FeCo2Mn (C2/m)

FeCo2Mn was derived from FeCo2Ni (C2/m; itself made from Co by substitution) by replacing Ni by Pd, then replacing Pd by Mn.

VASP relaxed the cell in PBEsol, with PBE PAW potentials (Mn_pv, Fe, Co), a 500 eV cutoff, Gaussian smearing of 0.1 eV. A copy was also relaxed with the machine-learned potential PET-OMat-S and r2SCAN (GPAW).

Computing times, on virtual CPUs of a shared AMD EPYC server
Method | k-points | One run
PBEsol (VASP) | 9×9×16 | not given
r2SCAN (GPAW) | 9×9×16 | 18 min on 8 CPUs
PET-OMat-S | n/a | under 1 s on 1 CPU
One run is the wall time to compute the 4-atom cell from scratch, at fixed geometry with those k-points, plus any analysis of its bands, orbitals and charges, which differs between methods.

The formation energy's elemental references include antiferromagnetic fcc Mn. The density of states is a broadened average over interpolated bands, and can be 20% or more from the value at the Fermi level itself. Bulk FeCo2Mn was computed with parallel spins. At its relaxed geometry under PBEsol, one antiparallel start ends about 105 meV per magnetic atom higher, and no other order was tried.

data_FeCo2Mn
_symmetry_space_group_name_H-M 'C2/m'
_symmetry_Int_Tables_number 12
_cell_length_a 4.866
_cell_length_b 7.901
_cell_length_c 2.424
_cell_angle_alpha 90
_cell_angle_beta 110.33
_cell_angle_gamma 90
loop_
_atom_site_label
_atom_site_fract_x
_atom_site_fract_y
_atom_site_fract_z
Fe1 0 0 0
Co1 0.25 0.25 0.5
Mn1 0 0.5 0

At 0 K, PET-OMat-S finds no imaginary vibration in a supercell of 64 atoms. In PBEsol it is unstable against its elements.

Property | PBEsol | PET-OMat-S | r2SCAN
Formation energy (eV/atom) | 0.092 | 0.047 | n/a
Spin moment per atom (μB) | 2.02 | n/a | 2.46
Volume per atom (Å³) | 10.92 | 11.52 | 11.85
Bulk modulus (GPa) | n/a | 151 | n/a
Density of states at E_F (states/eV per atom) | 1.22 | n/a | 0.45

It has no band gap in PBEsol, and the states at the Fermi level are mainly Co d and Mn d.